Trigonal Ce2LaO3 from first principles

The starting structure is that of CeO (Fm-3m), with 1/3 of the Ce replaced by La in one ordered arrangement.

How was it computed?
Structure relaxed by PBEsol in our DFT code. Also run on that structure: MS2 (GPAW). Relaxed separately: the machine-learned potential SevenNet-0 and PBE (GPAW).

Computing times, on virtual CPUs of a shared Intel Xeon (Granite Rapids) server
Method | k-points | One run
PBEsol (our DFT code) | 11×11×4 | not given
PBE (GPAW) | 11×11×4 | 5.8 min on 4 CPUs
MS2 (GPAW) | 11×11×4 | 13 min on 6 CPUs
SevenNet-0 | n/a | under 1 s on 1 CPU
One run is the wall time to compute the 6-atom cell from scratch, at fixed geometry with those k-points, plus any analysis of its bands, orbitals and charges, which differs between methods.

The density of states is a broadened average over interpolated bands, and can be 20% or more from the value at the Fermi level itself. The orbitals' densities at the program's own Fermi level add up to more than the PBEsol density of states. Two such values in three are over 10% too low, and some by half. PBEsol: Without U the 4f levels lie too near the Fermi level.

Where are the atoms?
{"space_group": "P-3m1 (No. 164)", "abc_angstrom": [3.512, 3.512, 8.641], "angles": [90, 90, 120], "sites": [["O", "1a", 0, 0, 0], ["O", "2d", 0.3333, 0.6667, 0.3217], ["La", "1b", 0, 0, 0.5], ["Ce", "2d", 0.6667, 0.3333, 0.1624]]}

What does the calculation predict?
Formation energy (eV/atom): PBEsol gives −2.940, SevenNet-0 gives −2.900, PBE gives −2.831
Volume per atom (Å³): PBEsol gives 15.39, SevenNet-0 gives 16.09, PBE gives 16.08
Bulk modulus (GPa): PBEsol gives 155, SevenNet-0 gives 135
Density of states at E_F (states/eV per atom): PBEsol gives 0.96, MS2 gives 0.83, PBE gives 1.21
Shear modulus (GPa): PBEsol gives 83, SevenNet-0 gives 54
Debye temperature from elasticity (K): PBEsol gives 419, SevenNet-0 gives 343
Highest phonon at Γ (cm⁻¹): PBEsol gives 386, SevenNet-0 gives 350

It has no band gap in PBEsol, and the states at the Fermi level are mainly Ce f.

What is known of its stability?
At 0 K, PBEsol finds no imaginary vibration at the zone centre.